Computed properties of MgCd2ZnO4 (C2/m)

The starting structure is that of ZnO (Fm-3m), with 1/2 of the Zn replaced by Cd and 1/4 of the Zn replaced by Mg in one ordered arrangement.

Our DFT code relaxed the cell in r2SCAN, with our DFT code's soft PAW datasets, plane waves to 500 eV, Gaussian smearing of 0.02 eV. That geometry also served for the hybrid HSE06 (our DFT code). A copy was also relaxed with PBEsol (our DFT code) and the machine-learned potential MACE-MPA-0.

Computing times, on virtual CPUs of a shared Intel Xeon server
Method | k-points | One run
r2SCAN (our DFT code) | 8×8×5 | 2 min on 1 CPU
r2SCAN (VASP) | 8×8×5 | not given
PBEsol (our DFT code) | 8×8×5 | 85 s on 1 CPU
r2SCAN+rVV10 (our DFT code) | 8×8×5 | 60 s on 1 CPU
HSE06 (our DFT code) | 5×5×3 | 1.7 min on 1 CPU
HISS (our DFT code) | 5×5×3 | 1.7 min on 1 CPU
MACE-MPA-0 | n/a | under 1 s on 1 CPU
One run is the wall time to compute the 8-atom cell from scratch, at fixed geometry with those k-points, plus any analysis of its bands, orbitals and charges, which differs between methods.

Property | r2SCAN | HSE06 | PBEsol | MACE-MPA-0
Band gap (eV) | 1.16 | 2.10 | 0.54 | n/a
Formation energy (eV/atom) | −1.705 | n/a | −1.526 | −1.603
Volume per atom (Å³) | 11.25 | n/a | 11.20 | 11.71
Bulk modulus (GPa) | n/a | n/a | 156 | 138
Harmonic-mean electron mass (m_e) | 0.206 | n/a | 0.170 | n/a
Shear modulus (GPa) | n/a | n/a | 61 | 55
Debye temperature from elasticity (K) | n/a | n/a | 440 | 420
Highest TO phonon at Γ (cm⁻¹) | n/a | n/a | 482 | 468

In r2SCAN the gap is indirect; the valence edge is mainly O p; the conduction edge is mainly Cd s and O s. The hybrid HISS in our DFT code disagrees on the band gap, giving 3.05 eV.

At 0 K, PBEsol finds no imaginary vibration at the zone centre.

The crystal is monoclinic, C2/m (No. 12), with a = 10.644 Å, b = 3.148 Å, c = 5.451 Å, β = 99.8°. Its sites are O 4i (0.6100, 0, 0.373), 4i (0.1109, 0, 0.868); Mg 2c (0, 0, 1/2); Zn 2b (0, 1/2, 0); Cd 4i (0.2479, 0, 0.249). Mg has 6 O at 2.14 to 2.15 Å; Zn has 6 O at 2.16 to 2.17 Å; Cd has 6 O at 2.33 to 2.34 Å.